Relaxed structures: Ba2TiSnO6

In Ba2TiSnO6, a fraction x of the Ti atoms was replaced by Zr. Every composition used one cell of 20 atoms with 2 of these sites, and the atoms and the lattice relaxed.

Ba4ZrTiSn2O12 (I4/mmm), relaxed in r2SCAN (VASP):
{"group": "I4/mmm", "cell": {"a": 5.828, "c": 16.437}, "sites": [["Ba", "8g", 0, 0.5, 0.1242], ["O", "4e", 0, 0, 0.1214], ["O", "4e", 0, 0, 0.3739], ["O", "8f", 0.25, 0.25, 0.25], ["O", "8h", 0.2425, 0.2425, 0], ["Sn", "4e", 0, 0, 0.2482], ["Ti", "2a", 0, 0, 0], ["Zr", "2b", 0, 0, 0.5]]}

Ba4ZrTiSn2O12 (I4/mmm), relaxed in PBEsol (VASP):
{"group": "I4/mmm", "cell": {"a": 5.804, "c": 16.355}, "sites": [["Ba", "8g", 0, 0.5, 0.1238], ["O", "4e", 0, 0, 0.1208], ["O", "4e", 0, 0, 0.3742], ["O", "8f", 0.25, 0.25, 0.25], ["O", "8h", 0.2426, 0.2426, 0], ["Sn", "4e", 0, 0, 0.2482], ["Ti", "2a", 0, 0, 0], ["Zr", "2b", 0, 0, 0.5]]}
